NiSO4 (Cmcm)

The starting structure is Materials Project mp-18749.

VASP relaxed the atoms and the lattice in PBE+U, with PBE PAW potentials (O, S, Ni_pv), a 520 eV cutoff, Gaussian smearing of 0.05 eV, U = 6.2 eV on Ni d and 5×4×3 k-points along the computed cell's own vectors. r2SCAN was run once at that geometry, with no U, from the same starting spins. The spins are collinear and spin–orbit coupling is left out, so no moment has an orbital part. An atom's moment is the part within a sphere round it, so the atoms' moments needn't add up to the cell's. In a test, such moments on V to Ni lay typically 0.2 to 0.4 μB from measured ordered moments. In a test, a search of spin orders like the one below ended with antiparallel spins for three in four known antiferromagnets, and with parallel ones for seven in eight ferromagnets.

Computing times, on virtual CPUs of a shared Intel Xeon server
Method | k-points | Work | Runs | Total CPU time
PBE+U (VASP) | 5×4×3 | 1 cell of 24 atoms, relaxed | 7 | 2.6 h
r2SCAN (VASP) | 5×4×3 | 1 cell of 24 atoms, fixed geometry | 1 | 72 min
A total includes any relaxation, mostly from another method's geometry, and further runs for band edges, spin states, other properties or references, whose cells and meshes can differ.

The PBE+U formation energy is against the pure elements, each relaxed by the same method but with no U on Ni. It includes the fitted corrections of Wang et al. (2021) that the Materials Project uses: −0.687 eV for each O and −2.541 eV for each Ni. In a test on known compounds, such values lay typically 0.05 eV per atom from measured enthalpies, and over 0.18 in one case of ten. It doesn't show whether the crystal is stable against other compounds.

Net spin moment of the 24-atom cell: PBE+U gives 0.00 μB, r2SCAN gives 0.00 μB
Formation energy: PBE+U gives −1.721 eV/atom
Volume: PBE+U gives 11.11 Å³ per atom

In PBE+U the state given has antiparallel spins that cancel, and a gap at the computed k-points. Its spins started with sizes of 3 μB on Ni. The cell was doubled to hold this order. The crystal was first relaxed from a start with parallel spins, and two other patterns of signs were then tried at that geometry. The lower lay 5 meV per atom of Ni below the first state, so it was relaxed in its turn and is the one given. The first had parallel spins, with a net moment of 8.00 μB for this cell. So small a difference leaves the true order open. The relaxation kept the symmetry of the atoms and their starting spins. Any distortions of under 0.02 Å were then averaged out.

The crystal is orthorhombic (Cmcm). Its 24-atom cell in fractional coordinates:
a, b, c = 4.752, 6.448, 8.755 Å; α, β, γ = 90°, 83.85°, 90°
O 0.9243 0.75 0.8489
O 0.5757 0.25 0.6511
O 0.8111 0.25 0.8866
O 0.6889 0.75 0.6134
O 0.1252 0.5591 0.6249
O 0.3748 0.0591 0.8751
O 0.3748 0.4409 0.8751
O 0.1252 0.9409 0.6249
O 0.4243 0.75 0.3489
O 0.0757 0.25 0.1511
O 0.3111 0.25 0.3866
O 0.1889 0.75 0.1134
O 0.6252 0.5591 0.1249
O 0.8748 0.0591 0.3751
O 0.8748 0.4409 0.3751
O 0.6252 0.9409 0.1249
S 0.5241 0.25 0.8253
S 0.9759 0.75 0.6747
S 0.0241 0.25 0.3253
S 0.4759 0.75 0.1747
Ni 0 0 0
Ni 0 0.5 0
Ni 0.5 0 0.5
Ni 0.5 0.5 0.5

Spin moments in μB, in the same order of atoms:
PBE+U: 0.03 −0.03 0.04 −0.04 −0.02 0.02 0.02 −0.02 −0.03 0.03 −0.04 0.04 0.02 −0.02 −0.02 0.02 0.00 0.00 0.00 0.00 1.82 1.82 −1.82 −1.82
r2SCAN: 0.05 −0.05 0.06 −0.06 −0.03 0.03 0.03 −0.03 −0.05 0.05 −0.06 0.06 0.03 −0.03 −0.03 0.03 0.01 −0.01 −0.01 0.01 1.73 1.73 −1.73 −1.73

The measured lattice constant a is 5.155 Å (Poljak, 1958; one of 2 reports), while PBE+U gives 5.200 Å. The measured lattice constant b is 7.842 Å (Poljak, 1958; one of 2 reports), while PBE+U gives 7.956 Å. The measured lattice constant c is 6.338 Å (Poljak, 1958; one of 2 reports), while PBE+U gives 6.448 Å. The measured formation enthalpy is −1.508 eV/atom at 298 K (quoted by DeKock, 1982; it is an enthalpy at finite temperature), while PBE+U gives −1.721 eV/atom.